Relaxed structures: HfZrSe2Te2

Sheets with different numbers of (100) layers were taken from layered HfZrSe2Te2, stacked as in the bulk. Indices refer to the conventional cell of the ordered crystal (C2/m). Each sheet stands free in vacuum, and its atoms and in-plane lattice relaxed.

HfZrSe2Te2 (C2/m), relaxed in PBE+D3(BJ) (VASP):
{"group": "C2/m", "cell": {"a": 14.27, "b": 3.792, "c": 6.578, "beta": 115.59}, "sites": [["Hf", "2a", 0, 0, 0], ["Se", "4i", 0.1207, 0, 0.7836], ["Te", "4i", 0.1443, 0.5, 0.2983], ["Zr", "2d", 0, 0.5, 0.5]]}

A sheet of HfZrSe2Te2 (C2/m), 1 layer, relaxed in PBE+D3(BJ) (VASP):
6
Lattice="6.6047 0 0 0 3.8156 0 0 0 16.7123" pbc="T T F"
Te 5.521 1.908 6.492
Se 2.176 0 6.817
Hf 0 0 8.356
Zr 3.302 1.908 8.356
Se 4.428 0 9.895
Te 1.084 1.908 10.221

A sheet of HfZrSe2Te2 (C2/m), 2 layers, relaxed in PBE+D3(BJ) (VASP):
12
Lattice="6.5904 0 0 0 3.7965 0 0 0 23.1454" pbc="T T F"
Te 5.511 1.898 6.462
Se 2.192 0 6.806
Hf 0.012 0 8.333
Zr 3.316 1.898 8.353
Se 4.442 0 9.904
Te 1.081 1.898 10.19
Te 2.42 0 12.955
Se 5.649 1.898 13.242
Zr 0.185 0 14.792
Hf 3.489 1.898 14.812
Se 1.309 1.898 16.339
Te 4.58 0 16.684
